Crystal record: YRh3P (I4mm)

The starting structure is a calculated one from the Alexandria database (agm005807102).

Method
r2SCAN: meta-GGA DFT (our DFT code), gave the structure
HSE06: hybrid DFT (our DFT code), at the r2SCAN geometry
PBEsol: plane-wave DFT (our DFT code), relaxed for itself
PET-OMAD-S: machine-learned potential, relaxed for itself

Computing times, on virtual CPUs of a shared AMD EPYC server
Method | k-points | One run
r2SCAN (our DFT code) | 9×9×9 | 43 s on 1 CPU
r2SCAN (VASP) | 9×9×9 | not given
PBEsol (our DFT code) | 9×9×9 | 24 s on 1 CPU
r2SCAN+SOC (our DFT code) | 9×9×9 | 84 s on 1 CPU
HSE06 (our DFT code) | 9×9×9 | 56 s on 6 CPUs
PET-OMAD-S | n/a | under 1 s on 1 CPU
One run is the wall time to compute the 5-atom cell from scratch, at fixed geometry with those k-points, plus any analysis of its bands, orbitals and charges, which differs between methods.

The formation energy's elemental references include orthorhombic P. HSE06 tends to make a metal's bands too wide and its moments too large, so a GGA is often nearer to measurement. The density of states is a broadened average over interpolated bands, and can be 20% or more from the value at the Fermi level itself.

Structure
data_YRh3P
_symmetry_space_group_name_H-M 'I4mm'
_symmetry_Int_Tables_number 107
_cell_length_a 3.962
_cell_length_b 3.962
_cell_length_c 10.405
_cell_angle_alpha 90
_cell_angle_beta 90
_cell_angle_gamma 90
loop_
_atom_site_label
_atom_site_fract_x
_atom_site_fract_y
_atom_site_fract_z
P1 0 0 0.3681
Y1 0 0 0.999
Rh1 0 0 0.579
Rh2 0 0.5 0.2559

Properties
Property | Method and value
Formation energy (eV/atom) | r2SCAN gives −0.995, PBEsol gives −0.929, PET-OMAD-S gives −0.947
Volume per atom (Å³) | r2SCAN gives 16.34, PBEsol gives 16.02, PET-OMAD-S gives 15.97
Bulk modulus (GPa) | PBEsol gives 188, PET-OMAD-S gives 175
Density of states at E_F (states/eV per atom) | r2SCAN gives 0.48, HSE06 gives 0.33, PBEsol gives 0.55
Shear modulus (GPa) | PBEsol gives 59, PET-OMAD-S gives 60
Debye temperature from elasticity (K) | PBEsol gives 343, PET-OMAD-S gives 344
Highest phonon at Γ (cm⁻¹) | PBEsol gives 470, PET-OMAD-S gives 468

It has no band gap in r2SCAN, and the states at the Fermi level are mainly Rh d. It has none in HSE06 either.

Stability
At 0 K, PBEsol finds no imaginary vibration at the zone centre.